Crystal record: PbMnCdF6 (P312)

PbMnCdF6 was modelled from BaMnZnF6 (P312) by replacing Ba by Pb, then replacing Zn by Cd.

How was it computed?
Structure relaxed by PBEsol in the program VASP. Also run on that structure: the hybrid HSE06 (VASP) and local-orbital PBEsol+U (SIESTA; U = 4 eV on Mn 3d).

Computing times, on virtual CPUs of a shared Intel Xeon server
Method | k-points | One run
PBEsol (VASP) | 6×6×5 | not given
PBEsol+U (SIESTA) | 6×6×5 | 81 s on 4 CPUs
rSCAN (VASP) | 6×6×5 | not given
HSE06 (VASP) | 3×3×3 | not given
TPSSh (VASP) | 3×3×3 | not given
PBEsol+DMFT (w2dynamics) | 8×8×8 | not given
One run is the wall time to compute the 9-atom cell from scratch, at fixed geometry with those k-points, plus any analysis of its bands, orbitals and charges, which differs between methods. DMFT's k-points and times are for primitive cells, which can have fewer atoms, and one run covers its bands and all the iterations of its loop.

Spin-orbit coupling is left out of the properties listed below, though the crystal holds Pb. The formation energy's elemental references include antiferromagnetic fcc Mn. The spins were started parallel, and another order may lie lower.

Where are the atoms?
The crystal is trigonal, P312 (No. 149), with a = 5.712 Å, c = 5.104 Å. Its sites are F 6l (0.3612, 0.0173, 0.277); Mn 1f (2/3, 1/3, 1/2); Cd 1d (1/3, 2/3, 1/2); Pb 1a (0, 0, 0).

What does the calculation predict?
Band gap (eV): PBEsol gives 1.39, HSE06 gives 3.82, PBEsol+U gives 2.54
Formation energy (eV/atom): PBEsol gives −2.238
Spin moment per atom (μB): PBEsol gives 0.56, HSE06 gives 0.56, PBEsol+U gives 0.56
Volume per atom (Å³): PBEsol gives 16.02

In PBEsol the valence edge is mainly Mn d and F p; the conduction edge is mainly Cd s, Pb p and F p. In GPAW, PBEsol gives a band gap of 1.25 eV. Dynamical mean-field theory (PBEsol+DMFT in w2dynamics; U = 6.8 eV and J = 0.76 eV on Mn d; a static U of 12 eV on F p) describes the paramagnet at 600 K. Such results depend on U and J, and a gap is typically 0.6 eV off. The paramagnet is an insulator, whose states are 79% Mn d just below the gap and 0% just above. It has a gap of about 4.8 eV and unscreened d moments of up to 4.9 μB.

What is known of its stability?
At 0 K, the machine-learned potential PET-OMat-S finds no imaginary vibration in a supercell of 72 atoms.